Relaxed structures: PtSe2

A uniaxial stress strained PtSe2 along [11-20]. Positive strain is tensile. The atoms and the rest of the lattice relaxed, so that the only stress is the imposed one.

PtSe2 (P-3m1), relaxed in LDA (SIESTA):
{"group": "P-3m1", "cell": {"a": 3.744, "c": 4.884}, "sites": [["Pt", "1a", 0, 0, 0], ["Se", "2d", "1/3", "2/3", 0.267]]}

PtSe2 (P-3m1), -1% uniaxial strain along [11-20], relaxed in r2SCAN+D3(BJ) (VASP):
{"group": "C2/m", "cell": {"a": 6.481, "b": 3.695, "c": 5.255, "beta": 90.47}, "sites": [["Pt", "2a", 0, 0, 0], ["Se", "4i", 0.1663, 0.5, 0.7522]]}

PtSe2 (P-3m1), -1% uniaxial strain along [11-20], relaxed in rev-vdW-DF2 (VASP):
{"group": "C2/m", "cell": {"a": 6.576, "b": 3.747, "c": 5.0, "beta": 90.43}, "sites": [["Pt", "2a", 0, 0, 0], ["Se", "4i", 0.1665, 0.5, 0.7399]]}

PtSe2 (P-3m1), -1% uniaxial strain along [11-20], relaxed in LDA (SIESTA):
{"group": "C2/m", "cell": {"a": 6.506, "b": 3.706, "c": 4.91, "beta": 90.46}, "sites": [["Pt", "2a", 0, 0, 0], ["Se", "4i", 0.1665, 0.5, 0.733]]}

PtSe2 (P-3m1), -0.5% uniaxial strain along [11-20], relaxed in r2SCAN+D3(BJ) (VASP):
{"group": "C2/m", "cell": {"a": 6.473, "b": 3.714, "c": 5.23, "beta": 90.24}, "sites": [["Pt", "2a", 0, 0, 0], ["Se", "4i", 0.1665, 0.5, 0.7517]]}

PtSe2 (P-3m1), -0.5% uniaxial strain along [11-20], relaxed in rev-vdW-DF2 (VASP):
{"group": "C2/m", "cell": {"a": 6.566, "b": 3.766, "c": 4.984, "beta": 90.21}, "sites": [["Pt", "2a", 0, 0, 0], ["Se", "4i", 0.1666, 0.5, 0.7398]]}

PtSe2 (P-3m1), -0.5% uniaxial strain along [11-20], relaxed in LDA (SIESTA):
{"group": "C2/m", "cell": {"a": 6.495, "b": 3.725, "c": 4.898, "beta": 90.24}, "sites": [["Pt", "2a", 0, 0, 0], ["Se", "4i", 0.1665, 0.5, 0.733]]}

PtSe2 (P-3m1), +0.5% uniaxial strain along [11-20], relaxed in r2SCAN+D3(BJ) (VASP):
{"group": "C2/m", "cell": {"a": 6.458, "b": 3.751, "c": 5.178, "beta": 90.23}, "sites": [["Pt", "2a", 0, 0, 0], ["Se", "4i", 0.1668, 0.5, 0.2493]]}

PtSe2 (P-3m1), +0.5% uniaxial strain along [11-20], relaxed in rev-vdW-DF2 (VASP):
{"group": "C2/m", "cell": {"a": 6.547, "b": 3.804, "c": 4.955, "beta": 90.19}, "sites": [["Pt", "2a", 0, 0, 0], ["Se", "4i", 0.1667, 0.5, 0.2603]]}

PtSe2 (P-3m1), +0.5% uniaxial strain along [11-20], relaxed in LDA (SIESTA):
{"group": "C2/m", "cell": {"a": 6.474, "b": 3.762, "c": 4.869, "beta": 90.23}, "sites": [["Pt", "2a", 0, 0, 0], ["Se", "4i", 0.1668, 0.5, 0.267]]}

PtSe2 (P-3m1), +1% uniaxial strain along [11-20], relaxed in r2SCAN+D3(BJ) (VASP):
{"group": "C2/m", "cell": {"a": 6.45, "b": 3.77, "c": 5.154, "beta": 90.46}, "sites": [["Pt", "2a", 0, 0, 0], ["Se", "4i", 0.167, 0.5, 0.2497]]}

PtSe2 (P-3m1), +1% uniaxial strain along [11-20], relaxed in rev-vdW-DF2 (VASP):
{"group": "C2/m", "cell": {"a": 6.537, "b": 3.823, "c": 4.942, "beta": 90.4}, "sites": [["Pt", "2a", 0, 0, 0], ["Se", "4i", 0.1668, 0.5, 0.2602]]}

PtSe2 (P-3m1), +1% uniaxial strain along [11-20], relaxed in LDA (SIESTA):
{"group": "C2/m", "cell": {"a": 6.463, "b": 3.781, "c": 4.856, "beta": 90.45}, "sites": [["Pt", "2a", 0, 0, 0], ["Se", "4i", 0.1668, 0.5, 0.267]]}

PtSe2 (P-3m1), +1% uniaxial strain along [11-20], other dimensions held, relaxed in r2SCAN+D3(BJ) (VASP):
{"group": "C2/m", "cell": {"a": 6.465, "b": 3.77, "c": 5.204, "beta": 90.0}, "sites": [["Pt", "2a", 0, 0, 0], ["Se", "4i", 0.1658, 0.5, 0.7528]]}

PtSe2 (P-3m1), +1% uniaxial strain along [11-20], other dimensions held, relaxed in rev-vdW-DF2 (VASP):
{"group": "C2/m", "cell": {"a": 6.556, "b": 3.823, "c": 4.969, "beta": 90.0}, "sites": [["Pt", "2a", 0, 0, 0], ["Se", "4i", 0.1659, 0.5, 0.7414]]}

PtSe2 (P-3m1), +1% uniaxial strain along [11-20], other dimensions held, relaxed in LDA (SIESTA):
{"group": "C2/m", "cell": {"a": 6.484, "b": 3.781, "c": 4.883, "beta": 90.0}, "sites": [["Pt", "2a", 0, 0, 0], ["Se", "4i", 0.1658, 0.5, 0.7346]]}
